Relaxed structures: Ti3Pt2NiSi3

A uniaxial stress strained Ti3Pt2NiSi3 along [11-20]. Positive strain is tensile. Indices refer to the conventional cell of the ordered crystal (P3m1). On the cubic axes of the simpler crystal in which Ni and Pt aren't told apart, [11-20] is of the type <110>. The atoms and the rest of the lattice relaxed, so that the only stress is the imposed one.

Ti3Pt2NiSi3 (P3m1), relaxed in PBEsol (VASP):
{"group": "P3m1", "cell": {"a": 4.058, "c": 9.95}, "sites": [["Ni", "1b", "1/3", "2/3", 0.9162], ["Pt", "1a", 0, 0, 0.2456], ["Pt", "1c", "2/3", "1/3", 0.5883], ["Si", "1a", 0, 0, 0.9914], ["Si", "1b", "1/3", "2/3", 0.6783], ["Si", "1c", "2/3", "1/3", 0.3329], ["Ti", "1a", 0, 0, 0.4999], ["Ti", "1b", "1/3", "2/3", 0.1541], ["Ti", "1c", "2/3", "1/3", 0.8432]]}

Ti3Pt2NiSi3 (P3m1), -2% uniaxial strain along [11-20], relaxed in r2SCAN (VASP):
{"group": "Cm", "cell": {"a": 7.119, "b": 3.998, "c": 10.047, "beta": 90.42}, "sites": [["Ni", "2a", 0.1659, 0.5, 0.9162], ["Pt", "2a", 0.0005, 0, 0.2457], ["Pt", "2a", 0.3328, 0, 0.5884], ["Si", "2a", 0, 0, 0.992], ["Si", "2a", 0.1643, 0.5, 0.6791], ["Si", "2a", 0.3319, 0, 0.3336], ["Ti", "2a", 0.0019, 0, 0.4991], ["Ti", "2a", 0.1693, 0.5, 0.1533], ["Ti", "2a", 0.3333, 0, 0.8425]]}

Ti3Pt2NiSi3 (P3m1), -2% uniaxial strain along [11-20], relaxed in PBEsol (VASP):
{"group": "Cm", "cell": {"a": 7.084, "b": 3.977, "c": 9.998, "beta": 90.44}, "sites": [["Ni", "2a", 0.166, 0.5, 0.9163], ["Pt", "2a", 0.0005, 0, 0.2456], ["Pt", "2a", 0.3328, 0, 0.5885], ["Si", "2a", 0.1641, 0.5, 0.6793], ["Si", "2a", 0.3317, 0, 0.3338], ["Si", "2a", 0.4999, 0.5, 0.9918], ["Ti", "2a", 0.0019, 0, 0.499], ["Ti", "2a", 0.1695, 0.5, 0.1532], ["Ti", "2a", 0.3335, 0, 0.8426]]}

Ti3Pt2NiSi3 (P3m1), -1% uniaxial strain along [11-20], relaxed in r2SCAN (VASP):
{"group": "Cm", "cell": {"a": 7.091, "b": 4.039, "c": 10.023, "beta": 90.21}, "sites": [["Ni", "2a", 0.1663, 0.5, 0.9161], ["Pt", "2a", 0.0002, 0, 0.2457], ["Pt", "2a", 0.3331, 0, 0.5883], ["Si", "2a", 0, 0, 0.9918], ["Si", "2a", 0.1656, 0.5, 0.6786], ["Si", "2a", 0.3326, 0, 0.3331], ["Ti", "2a", 0.0009, 0, 0.4996], ["Ti", "2a", 0.1679, 0.5, 0.1537], ["Ti", "2a", 0.3333, 0, 0.8428]]}

Ti3Pt2NiSi3 (P3m1), -1% uniaxial strain along [11-20], relaxed in PBEsol (VASP):
{"group": "Cm", "cell": {"a": 7.055, "b": 4.017, "c": 9.973, "beta": 90.22}, "sites": [["Ni", "2a", 0.1663, 0.5, 0.9162], ["Pt", "2a", 0.0003, 0, 0.2456], ["Pt", "2a", 0.3331, 0, 0.5884], ["Si", "2a", 0.1654, 0.5, 0.6788], ["Si", "2a", 0.3326, 0, 0.3333], ["Si", "2a", 0.5, 0.5, 0.9916], ["Ti", "2a", 0.0009, 0, 0.4995], ["Ti", "2a", 0.168, 0.5, 0.1537], ["Ti", "2a", 0.3334, 0, 0.8429]]}

Ti3Pt2NiSi3 (P3m1), +1% uniaxial strain along [11-20], relaxed in r2SCAN (VASP):
{"group": "Cm", "cell": {"a": 7.041, "b": 4.12, "c": 9.978, "beta": 90.2}, "sites": [["Ni", "2a", 0.3329, 0, 0.916], ["Pt", "2a", 0.0002, 0, 0.2457], ["Pt", "2a", 0.1664, 0.5, 0.5881], ["Si", "2a", 0.0001, 0, 0.9915], ["Si", "2a", 0.166, 0.5, 0.3324], ["Si", "2a", 0.3323, 0, 0.6778], ["Ti", "2a", 0.0009, 0, 0.5005], ["Ti", "2a", 0.1666, 0.5, 0.8434], ["Ti", "2a", 0.3345, 0, 0.1546]]}

Ti3Pt2NiSi3 (P3m1), +1% uniaxial strain along [11-20], relaxed in PBEsol (VASP):
{"group": "Cm", "cell": {"a": 7.003, "b": 4.099, "c": 9.928, "beta": 90.21}, "sites": [["Ni", "2a", 0.333, 0, 0.9161], ["Pt", "2a", 0.0002, 0, 0.2456], ["Pt", "2a", 0.1664, 0.5, 0.5881], ["Si", "2a", 0, 0, 0.9912], ["Si", "2a", 0.166, 0.5, 0.3325], ["Si", "2a", 0.3322, 0, 0.6779], ["Ti", "2a", 0.0009, 0, 0.5004], ["Ti", "2a", 0.1667, 0.5, 0.8435], ["Ti", "2a", 0.3346, 0, 0.1546]]}

Ti3Pt2NiSi3 (P3m1), +2% uniaxial strain along [11-20], relaxed in r2SCAN (VASP):
{"group": "Cm", "cell": {"a": 7.017, "b": 4.161, "c": 9.958, "beta": 90.4}, "sites": [["Ni", "2a", 0.3325, 0, 0.9159], ["Pt", "2a", 0.0003, 0, 0.2457], ["Pt", "2a", 0.1662, 0.5, 0.588], ["Si", "2a", 0.0002, 0, 0.9914], ["Si", "2a", 0.1655, 0.5, 0.3321], ["Si", "2a", 0.3314, 0, 0.6774], ["Ti", "2a", 0.0017, 0, 0.5009], ["Ti", "2a", 0.1665, 0.5, 0.8437], ["Ti", "2a", 0.3357, 0, 0.155]]}

Ti3Pt2NiSi3 (P3m1), +2% uniaxial strain along [11-20], relaxed in PBEsol (VASP):
{"group": "Cm", "cell": {"a": 6.979, "b": 4.139, "c": 9.907, "beta": 90.42}, "sites": [["Ni", "2a", 0.3327, 0, 0.916], ["Pt", "2a", 0.0004, 0, 0.2456], ["Pt", "2a", 0.1661, 0.5, 0.588], ["Si", "2a", 0.0001, 0, 0.9911], ["Si", "2a", 0.1654, 0.5, 0.3322], ["Si", "2a", 0.3312, 0, 0.6775], ["Ti", "2a", 0.0017, 0, 0.5008], ["Ti", "2a", 0.1666, 0.5, 0.8438], ["Ti", "2a", 0.3358, 0, 0.155]]}

Ti3Pt2NiSi3 (P3m1), +2% uniaxial strain along [11-20], other dimensions held, relaxed in r2SCAN (VASP):
{"group": "Cm", "cell": {"a": 7.066, "b": 4.161, "c": 10.0, "beta": 90.0}, "sites": [["Ni", "2a", 0.3327, 0, 0.9159], ["Pt", "2a", 0.0002, 0, 0.2458], ["Pt", "2a", 0.1662, 0.5, 0.5879], ["Si", "2a", 0.0001, 0, 0.9916], ["Si", "2a", 0.1656, 0.5, 0.3321], ["Si", "2a", 0.3317, 0, 0.6773], ["Ti", "2a", 0.0015, 0, 0.5008], ["Ti", "2a", 0.1668, 0.5, 0.8434], ["Ti", "2a", 0.3353, 0, 0.1551]]}

Ti3Pt2NiSi3 (P3m1), +2% uniaxial strain along [11-20], other dimensions held, relaxed in PBEsol (VASP):
{"group": "Cm", "cell": {"a": 7.029, "b": 4.139, "c": 9.95, "beta": 90.0}, "sites": [["Ni", "2a", 0.3328, 0, 0.916], ["Pt", "2a", 0.0003, 0, 0.2457], ["Pt", "2a", 0.1662, 0.5, 0.5879], ["Si", "2a", 0.1655, 0.5, 0.3322], ["Si", "2a", 0.3315, 0, 0.6774], ["Si", "2a", 0.5, 0.5, 0.9913], ["Ti", "2a", 0.0015, 0, 0.5008], ["Ti", "2a", 0.1668, 0.5, 0.8435], ["Ti", "2a", 0.3354, 0, 0.1551]]}
